Relaxed structures: In2S3

In In2S3, one In atom in 16 was replaced by Ag, Te or Bi. All runs used one cell of 40 atoms, in which the atoms and the lattice relaxed.

Ag substituting for In in In2S3 (R-3c), 1 in 16, spin-polarized, relaxed in r2SCAN:
{"group": "R3", "cell": {"a": 13.186, "c": 17.714}, "sites": [["Ag", "3a", 0, 0, 0.65], ["In", "3a", 0, 0, 0.1446], ["In", "3a", 0, 0, 0.3541], ["In", "3a", 0, 0, 0.8536], ["In", "9b", 0.0013, 0.5009, 0.3534], ["In", "9b", 0.0025, 0.5002, 0.1459], ["In", "9b", 0.1664, 0.3345, 0.1888], ["In", "9b", 0.1665, 0.3334, 0.9794], ["S", "9b", 0.0008, 0.3507, 0.7501], ["S", "9b", 0.0161, 0.8321, 0.0833], ["S", "9b", 0.0168, 0.6825, 0.5825], ["S", "9b", 0.0176, 0.1817, 0.5837], ["S", "9b", 0.1498, 0.0001, 0.2498], ["S", "9b", 0.1506, 0.1486, 0.7495], ["S", "9b", 0.1661, 0.4828, 0.5829], ["S", "9b", 0.1673, 0.6842, 0.0832]]}

Ag substituting for In in In2S3 (R-3c), 1 in 16, spin-polarized, relaxed in PBEsol:
{"group": "R3", "cell": {"a": 13.124, "c": 17.577}, "sites": [["Ag", "3a", 0, 0, 0.6493], ["In", "3a", 0, 0, 0.1435], ["In", "3a", 0, 0, 0.3551], ["In", "3a", 0, 0, 0.8544], ["In", "9b", 0.0015, 0.5012, 0.3543], ["In", "9b", 0.0023, 0.5001, 0.1449], ["In", "9b", 0.1663, 0.3335, 0.9786], ["In", "9b", 0.1664, 0.3352, 0.1902], ["S", "9b", 0, 0.1486, 0.2498], ["S", "9b", 0.0011, 0.352, 0.7503], ["S", "9b", 0.0173, 0.8318, 0.0835], ["S", "9b", 0.018, 0.6834, 0.5824], ["S", "9b", 0.019, 0.1813, 0.5838], ["S", "9b", 0.1491, 0.1463, 0.7486], ["S", "9b", 0.1661, 0.4815, 0.5829], ["S", "9b", 0.1673, 0.6854, 0.0833]]}

Ag substituting for In in In2S3 (R-3c), 1 in 16, spin-polarized, relaxed in r2SCAN+D3(BJ):
{"group": "R3", "cell": {"a": 13.132, "c": 17.611}, "sites": [["Ag", "3a", 0, 0, 0.6499], ["In", "3a", 0, 0, 0.1445], ["In", "3a", 0, 0, 0.3542], ["In", "3a", 0, 0, 0.8537], ["In", "9b", 0.0013, 0.5009, 0.3535], ["In", "9b", 0.0024, 0.5002, 0.1457], ["In", "9b", 0.1664, 0.3334, 0.9793], ["In", "9b", 0.1664, 0.3347, 0.189], ["S", "9b", 0.0009, 0.3506, 0.7501], ["S", "9b", 0.0161, 0.8321, 0.0834], ["S", "9b", 0.0168, 0.6824, 0.5825], ["S", "9b", 0.0176, 0.1813, 0.5837], ["S", "9b", 0.1498, 0, 0.2498], ["S", "9b", 0.1506, 0.1485, 0.7494], ["S", "9b", 0.1661, 0.4828, 0.5829], ["S", "9b", 0.1673, 0.6841, 0.0832]]}

Ag substituting for In in In2S3 (R-3c), 1 in 16, spin-polarized, relaxed in HSE06:
{"group": "R3", "cell": {"a": 13.158, "c": 17.647}, "sites": [["Ag", "3a", 0, 0, 0.6504], ["In", "3a", 0, 0, 0.1436], ["In", "3a", 0, 0, 0.3549], ["In", "3a", 0, 0, 0.8552], ["In", "9b", 0.001, 0.5006, 0.3539], ["In", "9b", 0.0026, 0.5, 0.145], ["In", "9b", 0.1665, 0.3347, 0.1897], ["In", "9b", 0.1667, 0.3336, 0.9786], ["S", "9b", 0, 0.1492, 0.2497], ["S", "9b", 0.0008, 0.3514, 0.7501], ["S", "9b", 0.0166, 0.832, 0.0832], ["S", "9b", 0.0176, 0.6831, 0.5823], ["S", "9b", 0.0182, 0.182, 0.5838], ["S", "9b", 0.1495, 0.148, 0.7496], ["S", "9b", 0.1659, 0.4822, 0.5828], ["S", "9b", 0.1672, 0.6846, 0.0832]]}

Te substituting for In in In2S3 (R-3c), 1 in 16, relaxed in r2SCAN:
{"group": "R3", "cell": {"a": 13.258, "c": 17.877}, "sites": [["In", "3a", 0, 0, 0.1466], ["In", "3a", 0, 0, 0.3532], ["In", "3a", 0, 0, 0.8597], ["In", "9b", 0.0009, 0.5, 0.1451], ["In", "9b", 0.0019, 0.5029, 0.8522], ["In", "9b", 0.1669, 0.8314, 0.9788], ["In", "9b", 0.1677, 0.3375, 0.6864], ["S", "9b", 0.0002, 0.6493, 0.2498], ["S", "9b", 0.0006, 0.15, 0.2495], ["S", "9b", 0.0062, 0.8505, 0.7545], ["S", "9b", 0.0146, 0.1834, 0.5825], ["S", "9b", 0.017, 0.3339, 0.083], ["S", "9b", 0.0173, 0.8349, 0.0823], ["S", "9b", 0.1639, 0.4817, 0.5828], ["S", "9b", 0.1664, 0.6827, 0.0826], ["Te", "3a", 0, 0, 0.6525]]}

Te substituting for In in In2S3 (R-3c), 1 in 16, relaxed in PBEsol:
{"group": "R3", "cell": {"a": 13.203, "c": 17.744}, "sites": [["In", "3a", 0, 0, 0.1455], ["In", "3a", 0, 0, 0.3539], ["In", "3a", 0, 0, 0.8611], ["In", "9b", 0.0012, 0.4997, 0.1442], ["In", "9b", 0.0016, 0.5029, 0.8532], ["In", "9b", 0.1669, 0.8313, 0.978], ["In", "9b", 0.1676, 0.3376, 0.687], ["S", "9b", 0.0007, 0.1489, 0.2494], ["S", "9b", 0.0067, 0.852, 0.7548], ["S", "9b", 0.0156, 0.1846, 0.583], ["S", "9b", 0.0184, 0.8349, 0.082], ["S", "9b", 0.0186, 0.3339, 0.0829], ["S", "9b", 0.0189, 0.6853, 0.5827], ["S", "9b", 0.1635, 0.4803, 0.5824], ["S", "9b", 0.1664, 0.6838, 0.0826], ["Te", "3a", 0, 0, 0.653]]}

Te substituting for In in In2S3 (R-3c), 1 in 16, relaxed in r2SCAN+D3(BJ):
{"group": "R3", "cell": {"a": 13.2, "c": 17.779}, "sites": [["In", "3a", 0, 0, 0.1464], ["In", "3a", 0, 0, 0.3532], ["In", "3a", 0, 0, 0.8596], ["In", "9b", 0.0008, 0.5001, 0.1451], ["In", "9b", 0.0019, 0.5028, 0.8522], ["In", "9b", 0.1667, 0.8313, 0.9787], ["In", "9b", 0.1676, 0.3374, 0.6864], ["S", "9b", 0.0004, 0.15, 0.2495], ["S", "9b", 0.0006, 0.6497, 0.25], ["S", "9b", 0.0064, 0.8504, 0.7548], ["S", "9b", 0.0146, 0.183, 0.5823], ["S", "9b", 0.017, 0.334, 0.0829], ["S", "9b", 0.0172, 0.8348, 0.0823], ["S", "9b", 0.1639, 0.4818, 0.5827], ["S", "9b", 0.1664, 0.6826, 0.0825], ["Te", "3a", 0, 0, 0.6522]]}

Te substituting for In in In2S3 (R-3c), 1 in 16, relaxed in HSE06:
{"group": "R3", "cell": {"a": 13.232, "c": 17.813}, "sites": [["In", "3a", 0, 0, 0.1457], ["In", "3a", 0, 0, 0.3539], ["In", "3a", 0, 0, 0.8609], ["In", "9b", 0.0012, 0.4999, 0.1443], ["In", "9b", 0.0015, 0.5027, 0.8532], ["In", "9b", 0.167, 0.8314, 0.9781], ["In", "9b", 0.1678, 0.3375, 0.6869], ["S", "9b", 0.0007, 0.1496, 0.2495], ["S", "9b", 0.0059, 0.8511, 0.754], ["S", "9b", 0.0151, 0.183, 0.5827], ["S", "9b", 0.0177, 0.3338, 0.083], ["S", "9b", 0.0179, 0.8347, 0.0823], ["S", "9b", 0.0183, 0.6847, 0.5828], ["S", "9b", 0.1638, 0.4809, 0.5827], ["S", "9b", 0.1664, 0.6833, 0.0826], ["Te", "3a", 0, 0, 0.6532]]}

Bi substituting for In in In2S3 (R-3c), 1 in 16, relaxed in r2SCAN:
{"group": "R3", "cell": {"a": 13.266, "c": 17.825}, "sites": [["Bi", "3a", 0, 0, 0.6466], ["In", "3a", 0, 0, 0.1468], ["In", "3a", 0, 0, 0.3548], ["In", "3a", 0, 0, 0.8566], ["In", "9b", 0.0002, 0.4995, 0.1454], ["In", "9b", 0.0033, 0.5019, 0.8527], ["In", "9b", 0.1664, 0.8326, 0.9782], ["In", "9b", 0.1686, 0.3375, 0.6873], ["S", "9b", 0.0005, 0.3502, 0.7483], ["S", "9b", 0.0017, 0.6508, 0.251], ["S", "9b", 0.0046, 0.8474, 0.755], ["S", "9b", 0.017, 0.1935, 0.5806], ["S", "9b", 0.0182, 0.8355, 0.083], ["S", "9b", 0.1494, 0.0009, 0.25], ["S", "9b", 0.1668, 0.6838, 0.0835], ["S", "9b", 0.1671, 0.4847, 0.5833]]}

Bi substituting for In in In2S3 (R-3c), 1 in 16, relaxed in PBEsol:
{"group": "R3", "cell": {"a": 13.21, "c": 17.699}, "sites": [["Bi", "3a", 0, 0, 0.6467], ["In", "3a", 0, 0, 0.1458], ["In", "3a", 0, 0, 0.3556], ["In", "3a", 0, 0, 0.8579], ["In", "9b", 0.0003, 0.4996, 0.1445], ["In", "9b", 0.0033, 0.5018, 0.8536], ["In", "9b", 0.1663, 0.8324, 0.9773], ["In", "9b", 0.1684, 0.3375, 0.688], ["S", "9b", 0.0002, 0.3514, 0.7484], ["S", "9b", 0.0017, 0.6495, 0.2507], ["S", "9b", 0.0053, 0.8488, 0.7555], ["S", "9b", 0.018, 0.1945, 0.5809], ["S", "9b", 0.0194, 0.8356, 0.0827], ["S", "9b", 0.1482, 0.0009, 0.25], ["S", "9b", 0.1667, 0.6848, 0.0834], ["S", "9b", 0.1667, 0.4832, 0.5831]]}

Bi substituting for In in In2S3 (R-3c), 1 in 16, relaxed in r2SCAN+D3(BJ):
{"group": "R3", "cell": {"a": 13.213, "c": 17.724}, "sites": [["Bi", "3a", 0, 0, 0.6464], ["In", "3a", 0, 0, 0.1466], ["In", "3a", 0, 0, 0.3549], ["In", "3a", 0, 0, 0.8566], ["In", "9b", 0.0002, 0.4995, 0.1452], ["In", "9b", 0.0034, 0.502, 0.8528], ["In", "9b", 0.1664, 0.8325, 0.978], ["In", "9b", 0.1685, 0.3374, 0.6874], ["S", "9b", 0.0003, 0.3501, 0.7484], ["S", "9b", 0.0019, 0.6509, 0.251], ["S", "9b", 0.0049, 0.8474, 0.7552], ["S", "9b", 0.0169, 0.1935, 0.5808], ["S", "9b", 0.0181, 0.8355, 0.0829], ["S", "9b", 0.1495, 0.0009, 0.25], ["S", "9b", 0.1668, 0.6837, 0.0835], ["S", "9b", 0.1671, 0.4847, 0.5833]]}

Bi substituting for In in In2S3 (R-3c), 1 in 16, relaxed in HSE06:
{"group": "R3", "cell": {"a": 13.237, "c": 17.762}, "sites": [["Bi", "3a", 0, 0, 0.6469], ["In", "3a", 0, 0, 0.146], ["In", "3a", 0, 0, 0.3556], ["In", "3a", 0, 0, 0.8579], ["In", "9b", 0.0006, 0.4995, 0.1445], ["In", "9b", 0.0033, 0.5018, 0.8535], ["In", "9b", 0.1665, 0.8326, 0.9774], ["In", "9b", 0.1688, 0.8312, 0.6879], ["S", "9b", 0.0006, 0.3508, 0.7482], ["S", "9b", 0.0016, 0.6502, 0.251], ["S", "9b", 0.0045, 0.8478, 0.7551], ["S", "9b", 0.0177, 0.1939, 0.5804], ["S", "9b", 0.0187, 0.8355, 0.083], ["S", "9b", 0.1488, 0.0009, 0.25], ["S", "9b", 0.1668, 0.6844, 0.0834], ["S", "9b", 0.167, 0.4841, 0.5833]]}
